Relaxed structures: Na2CN2

In Na2CN2, every Na atom was replaced by Li, K or Rb. Each began in the structure of Na2CN2, and the atoms and the lattice relaxed within its symmetry.

Li2CN2 (R-3m), relaxed in MS0 (VASP):
{"group": "R-3m", "cell": {"a": 3.482, "c": 14.74}, "sites": [["C", "3a", 0, 0, 0], ["Li", "6c", 0, 0, 0.2179], ["N", "6c", 0, 0, 0.0833]]}

K2CN2 (C2/m), relaxed in MS0 (VASP):
{"group": "C2/m", "cell": {"a": 5.793, "b": 5.722, "c": 5.805, "beta": 109.07}, "sites": [["C", "2a", 0, 0, 0], ["K", "4i", 0.1761, 0.5, 0.2894], ["N", "4i", 0.1578, 0, 0.2038]]}

Rb2CN2 (C2/m), relaxed in MS0 (VASP):
{"group": "C2/m", "cell": {"a": 6.109, "b": 6.037, "c": 6.029, "beta": 109.11}, "sites": [["C", "2a", 0, 0, 0], ["N", "4i", 0.1521, 0, 0.1952], ["Rb", "4i", 0.1769, 0.5, 0.2888]]}
